Relaxed structures: Co3ZnC

In Co3ZnC, one Zn atom in 7 was replaced by Mg, Ga or In. All runs used one cell of 35 atoms, in which the atoms and the lattice relaxed.

Co3ZnC (R-3m), spin-polarized, relaxed in r2SCAN:
{"group": "R-3m", "cell": {"a": 5.317, "c": 6.514}, "sites": [["C", "3b", 0, 0, 0.5], ["Co", "9e", 0, 0.5, 0], ["Zn", "3a", 0, 0, 0]]}

Co3ZnC (started in R-3m), spin-polarized, relaxed in PBEsol:
{"group": "Pm-3m", "cell": {"a": 3.684}, "sites": [["C", "1b", 0.5, 0.5, 0.5], ["Co", "3c", 0, 0.5, 0.5], ["Zn", "1a", 0, 0, 0]]}

Co3ZnC (R-3m), spin-polarized, relaxed in r2SCAN+rVV10:
{"group": "R-3m", "cell": {"a": 5.3, "c": 6.493}, "sites": [["C", "3b", 0, 0, 0.5], ["Co", "9e", 0, 0.5, 0], ["Zn", "3a", 0, 0, 0]]}

Mg substituting for Zn in Co3ZnC (R-3m), 1 in 7, spin-polarized, relaxed in r2SCAN (doubtful: the cells may be in different spin or electronic states, so their differences needn't come from the stated change):
{"group": "R-3", "cell": {"a": 14.012, "c": 6.504}, "sites": [["C", "3b", 0, 0, 0.5], ["C", "18f", 0.0473, 0.2366, 0.168], ["Co", "9e", 0, 0.5, 0], ["Co", "18f", 0.0213, 0.1194, 0.338], ["Co", "18f", 0.0245, 0.6215, 0.3266], ["Co", "18f", 0.0747, 0.8539, 0.9969], ["Mg", "3a", 0, 0, 0], ["Zn", "18f", 0.0458, 0.2335, 0.6702]]}

Mg substituting for Zn in Co3ZnC (R-3m), 1 in 7, spin-polarized, relaxed in PBEsol:
{"group": "R-3", "cell": {"a": 13.807, "c": 6.393}, "sites": [["C", "3b", 0, 0, 0.5], ["C", "18f", 0.0475, 0.2377, 0.1664], ["Co", "9e", 0, 0.5, 0], ["Co", "18f", 0.0243, 0.62, 0.331], ["Co", "18f", 0.0244, 0.1208, 0.3378], ["Co", "18f", 0.073, 0.8549, 0.9991], ["Mg", "3a", 0, 0, 0], ["Zn", "18f", 0.0472, 0.2374, 0.6691]]}

Ga substituting for Zn in Co3ZnC (R-3m), 1 in 7, spin-polarized, relaxed in PBEsol:
{"group": "R-3", "cell": {"a": 13.783, "c": 6.381}, "sites": [["C", "3b", 0, 0, 0.5], ["C", "18f", 0.0478, 0.2386, 0.1668], ["Co", "9e", 0, 0.5, 0], ["Co", "18f", 0.0235, 0.1183, 0.3313], ["Co", "18f", 0.0236, 0.6185, 0.3347], ["Co", "18f", 0.0707, 0.8582, 0.0005], ["Ga", "3a", 0, 0, 0], ["Zn", "18f", 0.0476, 0.2385, 0.6656]]}

In substituting for Zn in Co3ZnC (R-3m), 1 in 7, spin-polarized, relaxed in PBEsol:
{"group": "R-3", "cell": {"a": 13.834, "c": 6.404}, "sites": [["C", "3b", 0, 0, 0.5], ["C", "18f", 0.0477, 0.2385, 0.1667], ["Co", "9e", 0, 0.5, 0], ["Co", "18f", 0.0243, 0.6199, 0.3315], ["Co", "18f", 0.0245, 0.1213, 0.3385], ["Co", "18f", 0.073, 0.8545, 0.9993], ["In", "3a", 0, 0, 0], ["Zn", "18f", 0.0473, 0.2379, 0.6683]]}

In substituting for Zn in Co3ZnC (R-3m), 1 in 7, spin-polarized, relaxed in r2SCAN+rVV10 (doubtful: the cells may be in different spin or electronic states, so their differences needn't come from the stated change):
{"group": "R-3", "cell": {"a": 14.014, "c": 6.471}, "sites": [["C", "3b", 0, 0, 0.5], ["C", "18f", 0.047, 0.2372, 0.1671], ["Co", "9e", 0, 0.5, 0], ["Co", "18f", 0.0244, 0.6213, 0.3282], ["Co", "18f", 0.0254, 0.1205, 0.3378], ["Co", "18f", 0.0747, 0.8535, 0.9974], ["In", "3a", 0, 0, 0], ["Zn", "18f", 0.0477, 0.2352, 0.6708]]}
